Relaxed structures: MgGaAlO4

One point defect at a time was put into MgGaAlO4: Al vacancy; Ga vacancy; Al-on-Ga antisite. The perfect cell has 28 atoms. Its lattice was held, and the atoms relaxed.

A neutral Al vacancy in MgGaAlO4 (Imma), 28-atom cell, spin-polarized, relaxed in PBEsol (VASP):
{"group": "P2/m", "cell": {"a": 5.78, "b": 5.858, "c": 8.255, "beta": 90.0}, "sites": [["Al", "1c", 0, 0, 0.5], ["Al", "1e", 0.5, 0.5, 0], ["Al", "1g", 0.5, 0, 0.5], ["Ga", "4o", 0.253, 0.2513, 0.7516], ["Mg", "2m", 0.253, 0, 0.1316], ["Mg", "2n", 0.2477, 0.5, 0.3794], ["O", "2m", 0.0225, 0, 0.7345], ["O", "2m", 0.4825, 0, 0.7255], ["O", "2n", 0.0375, 0.5, 0.743], ["O", "2n", 0.4881, 0.5, 0.7644], ["O", "4o", 0.249, 0.2174, 0.5058], ["O", "4o", 0.2916, 0.2588, 0.9872]]}

A neutral Ga vacancy in MgGaAlO4 (Imma), 28-atom cell, spin-polarized, relaxed in PBEsol (VASP):
{"group": "P2/m", "cell": {"a": 5.858, "b": 5.78, "c": 8.255, "beta": 90.0}, "sites": [["Al", "4o", 0.2453, 0.248, 0.7501], ["Ga", "1a", 0, 0, 0], ["Ga", "1f", 0, 0.5, 0.5], ["Ga", "1h", 0.5, 0.5, 0.5], ["Mg", "2m", 0.2544, 0, 0.3732], ["Mg", "2n", 0.2539, 0.5, 0.1282], ["O", "2m", 0.0224, 0, 0.755], ["O", "2m", 0.4523, 0, 0.7412], ["O", "2n", 0.0237, 0.5, 0.736], ["O", "2n", 0.4657, 0.5, 0.7423], ["O", "4o", 0.2228, 0.2456, 0.9755], ["O", "4o", 0.2507, 0.2696, 0.5161]]}

A neutral Al-on-Ga antisite in MgGaAlO4 (Imma), 28-atom cell, relaxed in PBEsol (VASP):
{"group": "P2/m", "cell": {"a": 5.858, "b": 5.78, "c": 8.255, "beta": 90.0}, "sites": [["Al", "1d", 0.5, 0, 0], ["Al", "4o", 0.2531, 0.2495, 0.752], ["Ga", "1a", 0, 0, 0], ["Ga", "1f", 0, 0.5, 0.5], ["Ga", "1h", 0.5, 0.5, 0.5], ["Mg", "2m", 0.2493, 0, 0.3725], ["Mg", "2n", 0.2504, 0.5, 0.1239], ["O", "2m", 0.0326, 0, 0.7589], ["O", "2m", 0.4752, 0, 0.7654], ["O", "2n", 0.0315, 0.5, 0.7444], ["O", "2n", 0.4715, 0.5, 0.7422], ["O", "4o", 0.2504, 0.2682, 0.5181], ["O", "4o", 0.2581, 0.2256, 0.9849]]}
